Computed properties of TaGeC2 (P3m1)

This crystal was derived from TiSiC2 (P63mc; itself made from SiC by substitution) by replacing Ti by Ta, then replacing Si by Ge, then rearranging the Ge and Ta atoms into a pattern of space group P3m1.

How was it computed?
We optimised the atoms and lattice with plane-wave LDA, keeping the symmetry. For comparison we relaxed it with the machine-learned potential MACE-MPA-0 and r2SCAN.

Computing times, on virtual CPUs of a shared Intel Xeon (Granite Rapids) server
Method | k-points | One run
LDA | 11×11×2 | 3.3 min on 1 CPU
r2SCAN | 11×11×2 | 83 s on 1 CPU
MACE-MPA-0 | n/a | under 1 s on 1 CPU
One run is the wall time to compute the 16-atom cell from scratch, at fixed geometry with those k-points, plus any analysis of its bands, orbitals and charges, which differs between methods.

The density of states is a broadened average over interpolated bands, and can be 20% or more from the value at the Fermi level itself. The formation energy's elemental references include diamond-cubic C.

Where are the atoms?
The crystal is trigonal (P3m1). Its primitive cell in POSCAR format:
TaGeC2
1.0
3.2495 0 0
-1.6248 2.8142 0
0 0 22.2543
C Ge Ta
8 4 4
Direct
0.6667 0.3333 0.3751
0.6667 0.3333 0.8736
0.3333 0.6667 0.125
0.3333 0.6667 0.6224
0 0 0.2574
0 0 0.7534
0 0 0.0045
0 0 0.4936
0.6667 0.3333 0.4656
0 0 0.3472
0 0 0.8446
0 0 0.0963
0.6667 0.3333 0.9684
0.3333 0.6667 0.2196
0.3333 0.6667 0.7154
0 0 0.5899

What does the calculation predict?
Property | LDA | MACE-MPA-0 | r2SCAN
Formation energy (eV/atom) | 0.344 | 0.238 | 0.223
Volume per atom (Å³) | 12.72 | 13.14 | 13.12
Bulk modulus (GPa) | n/a | 171 | n/a
Density of states within 0.4 eV of E_F (states/eV per atom) | 0.29 | n/a | 0.27

It has no band gap in LDA, and the states at the Fermi level are mainly Ta d.

What is known of its stability?
At 0 K, MACE-MPA-0 finds no imaginary vibration in a supercell of 64 atoms. In LDA another ordering, of space group P3m1, lies 90 meV/atom lower.